Sc6NiGa5 (Cmmm)

The starting structure is a calculated one from the Alexandria database (agm006137991).

How was it computed?
The geometry is from r2SCAN (our DFT code, 500 eV cutoff) under symmetry constraints. Single-point runs followed with the hybrid HSE06 (our DFT code). Values from PBEsol (our DFT code) and the machine-learned potential PET-OMat-S follow a separate relaxation.

Computing times, on virtual CPUs of a shared AMD EPYC server
Method | k-points | One run
r2SCAN (our DFT code) | 7×7×5 | 94 s on 1 CPU
r2SCAN (VASP) | 7×7×5 | not given
PBEsol (our DFT code) | 7×7×5 | 63 s on 1 CPU
r2SCAN+rVV10 (our DFT code) | 7×7×5 | 1.7 min on 6 CPUs
HSE06 (our DFT code) | 7×7×5 | 85 s on 12 CPUs
PET-OMat-S | n/a | under 1 s on 1 CPU
PBEsol+DMFT (w2dynamics) | 8×6×8 | not given
One run is the wall time to compute the 12-atom cell from scratch, at fixed geometry with those k-points, plus any analysis of its bands, orbitals and charges, which differs between methods. DMFT's k-points and times are for primitive cells, which can have fewer atoms, and one run covers its bands and all the iterations of its loop.

The properties listed below are for a state with no moment on Ni. HSE06 tends to make a metal's bands too wide and its moments too large, so a GGA is often nearer to measurement. The density of states is a broadened average over interpolated bands, and can be 20% or more from the value at the Fermi level itself.

What does the calculation predict?
Property | Method and value
Formation energy (eV/atom) | r2SCAN gives −0.624, PBEsol gives −0.611, PET-OMat-S gives −0.571
Volume per atom (Å³) | r2SCAN gives 18.18, PBEsol gives 17.70, PET-OMat-S gives 18.45
Bulk modulus (GPa) | PBEsol gives 91, PET-OMat-S gives 80
Density of states within 0.4 eV of E_F (states/eV per atom) | r2SCAN gives 0.60, HSE06 gives 0.45, PBEsol gives 0.67
Shear modulus (GPa) | PBEsol gives 38, PET-OMat-S gives 33
Debye temperature from elasticity (K) | PBEsol gives 341, PET-OMat-S gives 321
Highest phonon at Γ (cm⁻¹) | PBEsol gives 277, PET-OMat-S gives 264

It has no band gap in r2SCAN. It has none in HSE06 either. Dynamical mean-field theory (PBEsol+DMFT in w2dynamics; U = 8.5 eV and J = 0.93 eV on Ni d) describes the paramagnet at 600 K. Such results depend on U and J. The paramagnet is a Fermi liquid. It has a mass enhancement of 1.2 and no large unscreened d moment.

What is known of its stability?
At 0 K, PBEsol finds it unstable, with imaginary vibration at the zone centre (down to 72i cm⁻¹).

Where are the atoms?
The crystal is orthorhombic (Cmmm). Its primitive cell in fractional coordinates:
a, b, c = 7.389, 7.389, 6.65 Å; α, β, γ = 90°, 90°, 143.07°
Sc 0 0 0.2458
Sc 0 0 0.7542
Sc 0.663 0.337 0.2445
Sc 0.337 0.663 0.7555
Sc 0.337 0.663 0.2445
Sc 0.663 0.337 0.7555
Ni 0.5 0.5 0
Ga 0.5 0.5 0.5
Ga 0.836 0.164 0
Ga 0.164 0.836 0
Ga 0.8304 0.1696 0.5
Ga 0.1696 0.8304 0.5